Crystal record: Nb2TaAl (P4/mmm)

Nb2TaAl was built from Ti2MoAl (P4/mmm) by replacing Mo by Ta, then replacing Ti by Nb.

Structure relaxed by r2SCAN in the program VASP. Also run on that structure: the hybrid HSE06 (VASP) and PBEsol+SOC (VASP). Relaxed separately: PBEsol (VASP).

Computing times, on virtual CPUs of a shared AMD EPYC server
Method | k-points | One run
r2SCAN (VASP) | 11×11×6 | not given
r2SCAN (GPAW) | 11×11×6 | 97 s on 6 CPUs
PBEsol (VASP) | 11×11×6 | not given
PBEsol+SOC (VASP) | 11×11×6 | not given
rSCAN (VASP) | 11×11×6 | not given
mBEEF (VASP) | 11×11×6 | not given
HSE06 (VASP) | 12×12×6 | not given
RPA@r2SCAN (VASP) | n/a | not given
PBEsol+DMFT (w2dynamics) | 16×16×10 | not given
One run is the wall time to compute the 4-atom cell from scratch, at fixed geometry with those k-points, plus any analysis of its bands, orbitals and charges, which differs between methods. HSE06 (VASP) takes its exact exchange from every second k-point along each axis. The RPA's time for a cell covers about twenty starts of its program, on the primitive cell and several k-meshes, which count as one run. DMFT's k-points and times are for primitive cells, which can have fewer atoms, and one run covers its bands and all the iterations of its loop.

The Fermi velocity is from interpolated bands, which at times puts it 10 to 20% too low. HSE06 tends to make a metal's bands too wide and its moments too large, so a GGA is often nearer to measurement. The density of states is a broadened average over interpolated bands, and can be 20% or more from the value at the Fermi level itself.

The crystal is tetragonal (P4/mmm). Its primitive cell in fractional coordinates:
a, b, c = 3.395, 3.395, 6.037 Å; α, β, γ = 90°, 90°, 90°
Al 0.5 0.5 0.5
Nb 0 0 0.2567
Nb 0 0 0.7433
Ta 0.5 0.5 0

Property | Method and value
Formation energy (eV/atom) | r2SCAN gives −0.198, PBEsol gives −0.161
Volume per atom (Å³) | r2SCAN gives 17.40, PBEsol gives 17.04
Bulk modulus (GPa) | r2SCAN gives 174, PBEsol gives 176
Density of states at E_F (states/eV per atom) | r2SCAN gives 0.59, HSE06 gives 0.42, PBEsol gives 0.64, PBEsol+SOC gives 0.67
Shear modulus (GPa) | r2SCAN gives 69, PBEsol gives 73
Debye temperature from elasticity (K) | r2SCAN gives 348, PBEsol gives 356
Highest phonon at Γ (cm⁻¹) | PBEsol gives 309
Mean Fermi velocity (10⁵ m/s) | r2SCAN gives 3.5, HSE06 gives 4.4, PBEsol gives 3.5

It has no band gap in r2SCAN, and the states at the Fermi level are mainly Nb d. It has none in HSE06 either. Dynamical mean-field theory (PBEsol+DMFT in w2dynamics; U = 3 eV and J = 0.48 eV on Nb d) describes the paramagnet at 600 K. Such results depend on U and J. The paramagnet is a Fermi liquid. It has a mass enhancement of 1.1 and no large unscreened d moment.

At 0 K, PBEsol finds no imaginary vibration at the zone centre. The RPA's numerical error is about 5 meV per atom in a crystal with a clear gap and 15 in one without, or at times three times that, so it doesn't resolve smaller differences. In RPA@r2SCAN (VASP), at the r2SCAN geometry, this crystal's formation energy from the elements is −0.178 eV/atom.